Relaxed structures: Ba5Ga5Sn

In Ba5Ga5Sn, one Sn atom in 4 was replaced by Al, As or Pb. All runs used one cell of 44 atoms, in which the atoms and the lattice relaxed.

Ba5Ga5Sn (P-6m2), relaxed in r2SCAN (our DFT code):
{"group": "P-6m2", "cell": {"a": 5.998, "c": 11.0}, "sites": [["Ba", "1a", 0, 0, 0], ["Ba", "2h", "1/3", "2/3", 0.3309], ["Ba", "2i", "2/3", "1/3", 0.2039], ["Ga", "2g", 0, 0, 0.3289], ["Ga", "3k", 0.3623, 0.1811, 0.5], ["Sn", "1c", "1/3", "2/3", 0]]}

Ba5Ga5Sn (P-6m2), relaxed in PBEsol (our DFT code):
{"group": "P-6m2", "cell": {"a": 5.913, "c": 10.784}, "sites": [["Ba", "1a", 0, 0, 0], ["Ba", "2h", "1/3", "2/3", 0.3311], ["Ba", "2i", "2/3", "1/3", 0.2029], ["Ga", "2g", 0, 0, 0.3239], ["Ga", "3k", 0.3607, 0.1804, 0.5], ["Sn", "1c", "1/3", "2/3", 0]]}

Ba5Ga5Sn (P-6m2), relaxed in optPBE-vdW (VASP):
{"group": "P-6m2", "cell": {"a": 6.055, "c": 10.985}, "sites": [["Ba", "1a", 0, 0, 0], ["Ba", "2h", "1/3", "2/3", 0.3314], ["Ba", "2i", "2/3", "1/3", 0.2022], ["Ga", "2g", 0, 0, 0.3218], ["Ga", "3k", 0.3599, 0.1799, 0.5], ["Sn", "1c", "1/3", "2/3", 0]]}

Ba5Ga5Sn (P-6m2), relaxed in HSE06 (our DFT code):
{"group": "P-6m2", "cell": {"a": 6.008, "c": 11.029}, "sites": [["Ba", "1a", 0, 0, 0], ["Ba", "2h", "1/3", "2/3", 0.3317], ["Ba", "2i", "2/3", "1/3", 0.2031], ["Ga", "2g", 0, 0, 0.3262], ["Ga", "3k", 0.3593, 0.1797, 0.5], ["Sn", "1c", "1/3", "2/3", 0]]}

Al substituting for Sn in Ba5Ga5Sn (P-6m2), 1 in 4, relaxed in r2SCAN (our DFT code):
{"group": "P-6m2", "cell": {"a": 12.017, "c": 10.971}, "sites": [["Al", "1c", "1/3", "2/3", 0], ["Ba", "1e", "2/3", "1/3", 0], ["Ba", "2g", 0, 0, 0.2015], ["Ba", "2h", "1/3", "2/3", 0.3318], ["Ba", "3j", 0.1682, 0.3365, 0], ["Ba", "6n", 0.3336, 0.1668, 0.3311], ["Ba", "6n", 0.5006, 0.0012, 0.2031], ["Ga", "2i", "2/3", "1/3", 0.3277], ["Ga", "3k", 0.0755, 0.151, 0.5], ["Ga", "3k", 0.5765, 0.153, 0.5], ["Ga", "6m", 0.0747, 0.4242, 0.5], ["Ga", "6n", 0.1671, 0.3342, 0.3306], ["Sn", "3j", 0.3318, 0.1659, 0]]}

Al substituting for Sn in Ba5Ga5Sn (P-6m2), 1 in 4, relaxed in PBEsol (our DFT code):
{"group": "P-6m2", "cell": {"a": 11.829, "c": 10.776}, "sites": [["Al", "1c", "1/3", "2/3", 0], ["Ba", "1e", "2/3", "1/3", 0], ["Ba", "2g", 0, 0, 0.2009], ["Ba", "2h", "1/3", "2/3", 0.3321], ["Ba", "3j", 0.1683, 0.3367, 0], ["Ba", "6n", 0.3333, 0.1667, 0.3313], ["Ba", "6n", 0.5009, 0.0018, 0.2028], ["Ga", "2i", "2/3", "1/3", 0.3228], ["Ga", "3k", 0.0763, 0.1527, 0.5], ["Ga", "3k", 0.5768, 0.1536, 0.5], ["Ga", "6m", 0.0759, 0.4234, 0.5], ["Ga", "6n", 0.1671, 0.3342, 0.3244], ["Sn", "3j", 0.3319, 0.166, 0]]}

Al substituting for Sn in Ba5Ga5Sn (P-6m2), 1 in 4, relaxed in optPBE-vdW (VASP):
{"group": "P-6m2", "cell": {"a": 12.121, "c": 10.969}, "sites": [["Al", "1c", "1/3", "2/3", 0], ["Ba", "1e", "2/3", "1/3", 0], ["Ba", "2g", 0, 0, 0.1995], ["Ba", "2h", "1/3", "2/3", 0.3318], ["Ba", "3j", 0.1685, 0.337, 0], ["Ba", "6n", 0.3334, 0.1667, 0.3315], ["Ba", "6n", 0.5005, 0.0011, 0.2017], ["Ga", "2i", "2/3", "1/3", 0.321], ["Ga", "3k", 0.0764, 0.1528, 0.5], ["Ga", "3k", 0.5769, 0.1538, 0.5], ["Ga", "6m", 0.076, 0.4234, 0.5], ["Ga", "6n", 0.1671, 0.3342, 0.3227], ["Sn", "3j", 0.3318, 0.1659, 0]]}

Al substituting for Sn in Ba5Ga5Sn (P-6m2), 1 in 4, relaxed in HSE06 (our DFT code):
{"group": "P-6m2", "cell": {"a": 12.041, "c": 11.003}, "sites": [["Al", "1c", "1/3", "2/3", 0], ["Ba", "1e", "2/3", "1/3", 0], ["Ba", "2g", 0, 0, 0.2005], ["Ba", "2h", "1/3", "2/3", 0.3322], ["Ba", "3j", 0.1685, 0.3369, 0], ["Ba", "6n", 0.3335, 0.1668, 0.3316], ["Ba", "6n", 0.5007, 0.0013, 0.2026], ["Ga", "2i", "2/3", "1/3", 0.3253], ["Ga", "3k", 0.0763, 0.1526, 0.5], ["Ga", "3k", 0.5772, 0.1544, 0.5], ["Ga", "6m", 0.0754, 0.4234, 0.5], ["Ga", "6n", 0.1671, 0.3343, 0.3278], ["Sn", "3j", 0.3315, 0.1658, 0]]}

As substituting for Sn in Ba5Ga5Sn (P-6m2), 1 in 4, relaxed in r2SCAN (our DFT code):
{"group": "P-6m2", "cell": {"a": 11.933, "c": 10.979}, "sites": [["As", "1c", "1/3", "2/3", 0], ["Ba", "1e", "2/3", "1/3", 0], ["Ba", "2g", 0, 0, 0.2], ["Ba", "2h", "1/3", "2/3", 0.3216], ["Ba", "3j", 0.1732, 0.3464, 0], ["Ba", "6n", 0.3312, 0.1656, 0.3307], ["Ba", "6n", 0.5039, 0.0078, 0.2101], ["Ga", "2i", "2/3", "1/3", 0.329], ["Ga", "3k", 0.0768, 0.1536, 0.5], ["Ga", "3k", 0.5757, 0.1514, 0.5], ["Ga", "6m", 0.0788, 0.4255, 0.5], ["Ga", "6n", 0.1675, 0.335, 0.3266], ["Sn", "3j", 0.3304, 0.1652, 0]]}

As substituting for Sn in Ba5Ga5Sn (P-6m2), 1 in 4, relaxed in PBEsol (our DFT code):
{"group": "P-6m2", "cell": {"a": 11.763, "c": 10.772}, "sites": [["As", "1a", 0, 0, 0], ["Ba", "1c", "1/3", "2/3", 0], ["Ba", "2g", 0, 0, 0.3217], ["Ba", "2i", "2/3", "1/3", 0.1996], ["Ba", "3j", 0.3199, 0.16, 0], ["Ba", "6n", 0.1701, 0.3402, 0.2076], ["Ba", "6n", 0.5008, 0.0015, 0.3305], ["Ga", "2h", "1/3", "2/3", 0.3235], ["Ga", "3k", 0.2431, 0.4862, 0.5], ["Ga", "3k", 0.5124, 0.2562, 0.5], ["Ga", "6m", 0.0127, 0.2545, 0.5], ["Ga", "6n", 0.3325, 0.1662, 0.3218], ["Sn", "3j", 0.5016, 0.0032, 0]]}

As substituting for Sn in Ba5Ga5Sn (P-6m2), 1 in 4, relaxed in optPBE-vdW (VASP):
{"group": "P-6m2", "cell": {"a": 12.046, "c": 10.974}, "sites": [["As", "1a", 0, 0, 0], ["Ba", "1c", "1/3", "2/3", 0], ["Ba", "2g", 0, 0, 0.3223], ["Ba", "2i", "2/3", "1/3", 0.1985], ["Ba", "3j", 0.3203, 0.1602, 0], ["Ba", "6n", 0.1702, 0.3404, 0.2075], ["Ba", "6n", 0.501, 0.0019, 0.331], ["Ga", "2h", "1/3", "2/3", 0.3213], ["Ga", "3k", 0.2433, 0.4866, 0.5], ["Ga", "3k", 0.5119, 0.256, 0.5], ["Ga", "6m", 0.0123, 0.2542, 0.5], ["Ga", "6n", 0.332, 0.166, 0.3197], ["Sn", "3j", 0.5017, 0.0033, 0]]}

As substituting for Sn in Ba5Ga5Sn (P-6m2), 1 in 4, relaxed in HSE06 (our DFT code):
{"group": "P-6m2", "cell": {"a": 11.962, "c": 11.001}, "sites": [["As", "1e", "2/3", "1/3", 0], ["Ba", "1c", "1/3", "2/3", 0], ["Ba", "2g", 0, 0, 0.1988], ["Ba", "2i", "2/3", "1/3", 0.3228], ["Ba", "3j", 0.3461, 0.1731, 0], ["Ba", "6n", 0.0073, 0.5036, 0.2089], ["Ba", "6n", 0.1657, 0.3314, 0.3313], ["Ga", "2h", "1/3", "2/3", 0.3266], ["Ga", "3k", 0.1525, 0.5763, 0.5], ["Ga", "3k", 0.1547, 0.0773, 0.5], ["Ga", "6m", 0.4247, 0.079, 0.5], ["Ga", "6n", 0.335, 0.1675, 0.3245], ["Sn", "3j", 0.1653, 0.3306, 0]]}

Pb substituting for Sn in Ba5Ga5Sn (P-6m2), 1 in 4, relaxed in r2SCAN (our DFT code):
{"group": "P-6m2", "cell": {"a": 12.001, "c": 11.006}, "sites": [["Ba", "1c", "1/3", "2/3", 0], ["Ba", "2g", 0, 0, 0.3315], ["Ba", "2i", "2/3", "1/3", 0.2046], ["Ba", "3j", 0.3339, 0.167, 0], ["Ba", "6n", 0.1676, 0.3352, 0.205], ["Ba", "6n", 0.5002, 0.0003, 0.331], ["Ga", "2h", "1/3", "2/3", 0.3287], ["Ga", "3k", 0.2429, 0.4859, 0.5], ["Ga", "3k", 0.5146, 0.2573, 0.5], ["Ga", "6m", 0.0146, 0.2574, 0.5], ["Ga", "6n", 0.3333, 0.1666, 0.329], ["Pb", "1a", 0, 0, 0], ["Sn", "3j", 0.0001, 0.5001, 0]]}

Pb substituting for Sn in Ba5Ga5Sn (P-6m2), 1 in 4, relaxed in PBEsol (our DFT code):
{"group": "P-6m2", "cell": {"a": 11.836, "c": 10.792}, "sites": [["Ba", "1c", "1/3", "2/3", 0], ["Ba", "2g", 0, 0, 0.3319], ["Ba", "2i", "2/3", "1/3", 0.2033], ["Ba", "3j", 0.3346, 0.1673, 0], ["Ba", "6n", 0.1677, 0.3353, 0.2031], ["Ba", "6n", 0.5001, 0.0002, 0.3312], ["Ga", "2h", "1/3", "2/3", 0.3237], ["Ga", "3k", 0.2433, 0.4866, 0.5], ["Ga", "3k", 0.5138, 0.2569, 0.5], ["Ga", "6m", 0.0139, 0.2571, 0.5], ["Ga", "6n", 0.3333, 0.1666, 0.324], ["Pb", "1a", 0, 0, 0], ["Sn", "3j", 0.0003, 0.5001, 0]]}

Pb substituting for Sn in Ba5Ga5Sn (P-6m2), 1 in 4, relaxed in optPBE-vdW (VASP):
{"group": "P-6m2", "cell": {"a": 12.118, "c": 10.993}, "sites": [["Ba", "1c", "1/3", "2/3", 0], ["Ba", "2g", 0, 0, 0.3322], ["Ba", "2i", "2/3", "1/3", 0.2029], ["Ba", "3j", 0.3347, 0.1673, 0], ["Ba", "6n", 0.1675, 0.335, 0.2028], ["Ba", "6n", 0.5001, 0.0002, 0.3314], ["Ga", "2h", "1/3", "2/3", 0.3216], ["Ga", "3k", 0.2435, 0.487, 0.5], ["Ga", "3k", 0.5133, 0.2566, 0.5], ["Ga", "6m", 0.0133, 0.2568, 0.5], ["Ga", "6n", 0.3332, 0.1666, 0.3218], ["Pb", "1a", 0, 0, 0], ["Sn", "3j", 0.0003, 0.5001, 0]]}

Pb substituting for Sn in Ba5Ga5Sn (P-6m2), 1 in 4, relaxed in HSE06 (our DFT code):
{"group": "P-6m2", "cell": {"a": 12.018, "c": 11.04}, "sites": [["Ba", "1c", "1/3", "2/3", 0], ["Ba", "2g", 0, 0, 0.3323], ["Ba", "2i", "2/3", "1/3", 0.2038], ["Ba", "3j", 0.3342, 0.1671, 0], ["Ba", "6n", 0.1675, 0.335, 0.2039], ["Ba", "6n", 0.5001, 0.0003, 0.3317], ["Ga", "2h", "1/3", "2/3", 0.3262], ["Ga", "3k", 0.2436, 0.4873, 0.5], ["Ga", "3k", 0.5129, 0.2565, 0.5], ["Ga", "6m", 0.0129, 0.2566, 0.5], ["Ga", "6n", 0.3333, 0.1667, 0.3263], ["Pb", "1a", 0, 0, 0], ["Sn", "3j", 0.0002, 0.5001, 0]]}
